Relaxed structures: CoAl7

In CoAl7, one Co atom in 4 was replaced by Mn, Ni or Cu. All runs used one cell of 32 atoms, in which the atoms and the lattice relaxed.

Ni substituting for Co in CoAl7 (P-6m2), 1 in 4, spin-polarized, relaxed in PBEsol (Quantum ESPRESSO):
{"group": "P-6m2", "cell": {"a": 5.643, "c": 17.572}, "sites": [["Al", "1a", 0, 0, 0], ["Al", "2h", "1/3", "2/3", 0.2637], ["Al", "2i", "2/3", "1/3", 0.1327], ["Al", "2i", "2/3", "1/3", 0.3989], ["Al", "3j", 0.0003, 0.5001, 0], ["Al", "6n", 0.1666, 0.3332, 0.1328], ["Al", "6n", 0.1676, 0.3353, 0.3976], ["Al", "6n", 0.3336, 0.1668, 0.2644], ["Co", "3k", 0.0026, 0.5013, 0.5], ["Ni", "1b", 0, 0, 0.5]]}

Cu substituting for Co in CoAl7 (P-6m2), 1 in 4, spin-polarized, relaxed in PBEsol (Quantum ESPRESSO):
{"group": "P-6m2", "cell": {"a": 5.651, "c": 17.566}, "sites": [["Al", "1a", 0, 0, 0], ["Al", "2h", "1/3", "2/3", 0.2622], ["Al", "2i", "2/3", "1/3", 0.1321], ["Al", "2i", "2/3", "1/3", 0.3992], ["Al", "3j", 0.0001, 0.5001, 0], ["Al", "6n", 0.1664, 0.3328, 0.1321], ["Al", "6n", 0.1698, 0.3397, 0.3953], ["Al", "6n", 0.3344, 0.1672, 0.2634], ["Co", "3k", 0.0051, 0.5025, 0.5], ["Cu", "1b", 0, 0, 0.5]]}
